Hexagonal Ti4GaSn from first principles

Ti4GaSn was modelled from Ti2Sn (P63/mmc) by making a 1 + 1 superlattice of Sn and Ga (0001) planes.

Method
The geometry is from PBEsol (Quantum ESPRESSO, 60 Ry cutoff) under symmetry constraints. Single-point runs followed with r2SCAN (GPAW). Values from the machine-learned potential MACE-MPA-0 follow a separate relaxation.

Computing times, on virtual CPUs of a shared server
Method | k-points | One run
PBEsol (Quantum ESPRESSO) | 9×9×6 | 80 s on 8 CPUs
r2SCAN (GPAW) | 9×9×6 | not given
MACE-MPA-0 | n/a | under 1 s on 1 CPU
One run is the wall time to compute the 6-atom cell from scratch, at fixed geometry with those k-points, plus any analysis of its bands, orbitals and charges, which differs between methods.

The density of states is a broadened average over interpolated bands, and can be 20% or more from the value at the Fermi level itself.

Structure
The crystal is hexagonal (P-6m2). Its primitive cell in JSON:
{"lattice_angstrom": [[4.5938, 0.0, 0.0], [-2.2969, 3.9784, 0.0], [0.0, 0.0, 5.4781]], "species": ["Ti", "Ti", "Ti", "Ti", "Ga", "Sn"], "fractional": [[0.6667, 0.3333, 0.25], [0.3333, 0.6667, 0.75], [0.0, 0.0, 0.9966], [0.0, 0.0, 0.5034], [0.6667, 0.3333, 0.75], [0.3333, 0.6667, 0.25]]}

Properties
Property | PBEsol | MACE-MPA-0 | r2SCAN
Formation energy (eV/atom) | −0.408 | −0.358 | n/a
Volume per atom (Å³) | 16.69 | 17.26 | n/a
Bulk modulus (GPa) | n/a | 135 | n/a
Density of states within 0.4 eV of E_F (states/eV per atom) | 0.93 | n/a | 0.79

It has no band gap in PBEsol, and the states at the Fermi level are mainly Ti d.

Stability
At 0 K, MACE-MPA-0 finds no imaginary vibration in a supercell of 48 atoms.